Tetragonal K2CdGeSe4 from first principles

The starting structure is a calculated one, made by putting other elements into a structure from the Materials Project or the Crystallography Open Database and relaxing it with the learned potential PET-OMat.

Method
The geometry is from HSE06 (VASP, 500 eV cutoff) under symmetry constraints. Single-point runs followed with SCAN (GPAW). Values from r2SCAN (VASP) and the machine-learned potential PET-OMat-S follow a separate relaxation.

Computing times, on virtual CPUs of a shared Intel Xeon server
Method | k-points | One run
HSE06 (VASP) | 3×3×3 | not given
r2SCAN (VASP) | 5×5×5 | not given
SCAN (GPAW) | 5×5×5 | 5.1 min on 2 CPUs
mTASK (VASP) | 5×5×5 | not given
B3LYP (VASP) | 3×3×3 | not given
PET-OMat-S | n/a | under 1 s on 1 CPU
One run is the wall time to compute the 8-atom cell from scratch, at fixed geometry with those k-points, plus any analysis of its bands, orbitals and charges, which differs between methods. Semilocal runs correct the energies, forces and stresses of HSE06 (VASP) for a coarse k-mesh, and a single run's time leaves them out.

The HSE06 k-mesh is coarse, which can put its gap about 0.05 eV off.

Properties
Band gap (eV): HSE06 gives 2.85, r2SCAN gives 2.14, SCAN gives 2.17
Formation energy (eV/atom): HSE06 gives −0.910, r2SCAN gives −0.960, PET-OMat-S gives −0.806
Volume per atom (Å³): HSE06 gives 28.37, r2SCAN gives 27.82, PET-OMat-S gives 29.13
Bulk modulus (GPa): PET-OMat-S gives 20
Harmonic-mean electron mass (m_e): HSE06 gives 0.474, r2SCAN gives 0.487, SCAN gives 0.501
Harmonic-mean hole mass (m_e): HSE06 gives 0.91, r2SCAN gives 0.95, SCAN gives 0.96

In HSE06 the gap is indirect.

Stability
At 0 K, PET-OMat-S finds no imaginary vibration in a supercell of 64 atoms.

Structure
{"space_group": "I-42m (No. 121)", "abc_angstrom": [8.127, 8.127, 6.873], "angles": [90, 90, 90], "sites": [["K", "4c", 0, 0.5, 0], ["Ge", "2b", 0, 0, 0.5], ["Se", "8i", 0.3382, 0.3382, 0.2155], ["Cd", "2a", 0, 0, 0]]}

Ge has 4 Se at 2.38 Å.